Relaxed structures: Ag3AsO4

In Ag3AsO4, one As atom in 4 was replaced by Ti or W. All runs used one cell of 32 atoms, in which the atoms and the lattice relaxed.

Ag3AsO4 (P-43n), relaxed in MS-PBEl (VASP):
{"group": "P-43n", "cell": {"a": 6.23}, "sites": [["Ag", "6c", 0, 0.25, 0.5], ["As", "2a", 0, 0, 0], ["O", "8e", 0.1607, 0.1607, 0.1607]]}

Ti substituting for As in Ag3AsO4 (P-43n), 1 in 4, relaxed in r2SCAN (our DFT code):
{"group": "F23", "cell": {"a": 12.234}, "sites": [["Ag", "48h", 0.0013, 0.2478, 0.878], ["As", "4b", 0, 0, 0.5], ["As", "4c", 0.25, 0.25, 0.25], ["As", "4d", 0.25, 0.25, 0.75], ["O", "16e", 0.0805, 0.0805, 0.4195], ["O", "16e", 0.0865, 0.0865, 0.9135], ["O", "16e", 0.1696, 0.1696, 0.6696], ["O", "16e", 0.1697, 0.1697, 0.1697], ["Ti", "4a", 0, 0, 0]]}

Ti substituting for As in Ag3AsO4 (P-43n), 1 in 4, relaxed in PBEsol (our DFT code):
{"group": "F23", "cell": {"a": 12.138}, "sites": [["Ag", "48h", 0.0013, 0.2475, 0.8785], ["As", "4b", 0, 0, 0.5], ["As", "4c", 0.25, 0.25, 0.25], ["As", "4d", 0.25, 0.25, 0.75], ["O", "16e", 0.082, 0.082, 0.418], ["O", "16e", 0.0874, 0.0874, 0.9126], ["O", "16e", 0.1682, 0.1682, 0.6682], ["O", "16e", 0.1683, 0.1683, 0.1683], ["Ti", "4a", 0, 0, 0]]}

Ti substituting for As in Ag3AsO4 (P-43n), 1 in 4, relaxed in MS-PBEl (VASP):
{"group": "F23", "cell": {"a": 12.397}, "sites": [["Ag", "48h", 0.0017, 0.2471, 0.8789], ["As", "4b", 0, 0, 0.5], ["As", "4c", 0.25, 0.25, 0.25], ["As", "4d", 0.25, 0.25, 0.75], ["O", "16e", 0.081, 0.081, 0.419], ["O", "16e", 0.086, 0.086, 0.914], ["O", "16e", 0.1692, 0.1692, 0.6692], ["O", "16e", 0.1692, 0.1692, 0.1692], ["Ti", "4a", 0, 0, 0]]}

Ti substituting for As in Ag3AsO4 (P-43n), 1 in 4, relaxed in r2SCAN+SOC (our DFT code):
{"group": "F23", "cell": {"a": 12.232}, "sites": [["Ag", "48h", 0.0013, 0.2477, 0.878], ["As", "4b", 0, 0, 0.5], ["As", "4c", 0.25, 0.25, 0.25], ["As", "4d", 0.25, 0.25, 0.75], ["O", "16e", 0.0805, 0.0805, 0.4195], ["O", "16e", 0.0865, 0.0865, 0.9135], ["O", "16e", 0.1696, 0.1696, 0.6696], ["O", "16e", 0.1697, 0.1697, 0.1697], ["Ti", "4a", 0, 0, 0]]}

Ti substituting for As in Ag3AsO4 (P-43n), 1 in 4, relaxed in HSE06 (our DFT code):
{"group": "F23", "cell": {"a": 12.327}, "sites": [["Ag", "48h", 0.0015, 0.2474, 0.8776], ["As", "4b", 0, 0, 0.5], ["As", "4c", 0.25, 0.25, 0.25], ["As", "4d", 0.25, 0.25, 0.75], ["O", "16e", 0.0796, 0.0796, 0.4204], ["O", "16e", 0.0854, 0.0854, 0.9146], ["O", "16e", 0.1706, 0.1706, 0.6706], ["O", "16e", 0.1706, 0.1706, 0.1706], ["Ti", "4a", 0, 0, 0]]}

W substituting for As in Ag3AsO4 (P-43n), 1 in 4, relaxed in r2SCAN (our DFT code):
{"group": "F23", "cell": {"a": 12.393}, "sites": [["Ag", "48h", 0.0012, 0.2446, 0.3674], ["As", "4b", 0, 0, 0.5], ["As", "4c", 0.25, 0.25, 0.25], ["As", "4d", 0.25, 0.25, 0.75], ["O", "16e", 0.0794, 0.0794, 0.4206], ["O", "16e", 0.0834, 0.0834, 0.9166], ["O", "16e", 0.1701, 0.1701, 0.1701], ["O", "16e", 0.1704, 0.1704, 0.6704], ["W", "4a", 0, 0, 0]]}

W substituting for As in Ag3AsO4 (P-43n), 1 in 4, relaxed in PBEsol (our DFT code):
{"group": "F23", "cell": {"a": 12.284}, "sites": [["Ag", "48h", 0.0011, 0.2454, 0.3673], ["As", "4b", 0, 0, 0.5], ["As", "4c", 0.25, 0.25, 0.25], ["As", "4d", 0.25, 0.25, 0.75], ["O", "16e", 0.0809, 0.0809, 0.4191], ["O", "16e", 0.0845, 0.0845, 0.9155], ["O", "16e", 0.1686, 0.1686, 0.1686], ["O", "16e", 0.1689, 0.1689, 0.6689], ["W", "4a", 0, 0, 0]]}

W substituting for As in Ag3AsO4 (P-43n), 1 in 4, relaxed in MS-PBEl (VASP):
{"group": "F23", "cell": {"a": 12.58}, "sites": [["Ag", "48h", 0.0014, 0.2441, 0.3651], ["As", "4b", 0, 0, 0.5], ["As", "4c", 0.25, 0.25, 0.25], ["As", "4d", 0.25, 0.25, 0.75], ["O", "16e", 0.0798, 0.0798, 0.4202], ["O", "16e", 0.0829, 0.0829, 0.9171], ["O", "16e", 0.1698, 0.1698, 0.1698], ["O", "16e", 0.17, 0.17, 0.67], ["W", "4a", 0, 0, 0]]}

W substituting for As in Ag3AsO4 (P-43n), 1 in 4, relaxed in r2SCAN+SOC (our DFT code):
{"group": "F23", "cell": {"a": 12.391}, "sites": [["Ag", "48h", 0.0012, 0.2447, 0.3674], ["As", "4b", 0, 0, 0.5], ["As", "4c", 0.25, 0.25, 0.25], ["As", "4d", 0.25, 0.25, 0.75], ["O", "16e", 0.0795, 0.0795, 0.4205], ["O", "16e", 0.0834, 0.0834, 0.9166], ["O", "16e", 0.1701, 0.1701, 0.1701], ["O", "16e", 0.1704, 0.1704, 0.6704], ["W", "4a", 0, 0, 0]]}

W substituting for As in Ag3AsO4 (P-43n), 1 in 4, relaxed in HSE06 (our DFT code):
{"group": "F23", "cell": {"a": 12.517}, "sites": [["Ag", "48h", 0.0015, 0.2435, 0.3675], ["As", "4b", 0, 0, 0.5], ["As", "4c", 0.25, 0.25, 0.25], ["As", "4d", 0.25, 0.25, 0.75], ["O", "16e", 0.0783, 0.0783, 0.4217], ["O", "16e", 0.0821, 0.0821, 0.9179], ["O", "16e", 0.1713, 0.1713, 0.1713], ["O", "16e", 0.1715, 0.1715, 0.6715], ["W", "4a", 0, 0, 0]]}
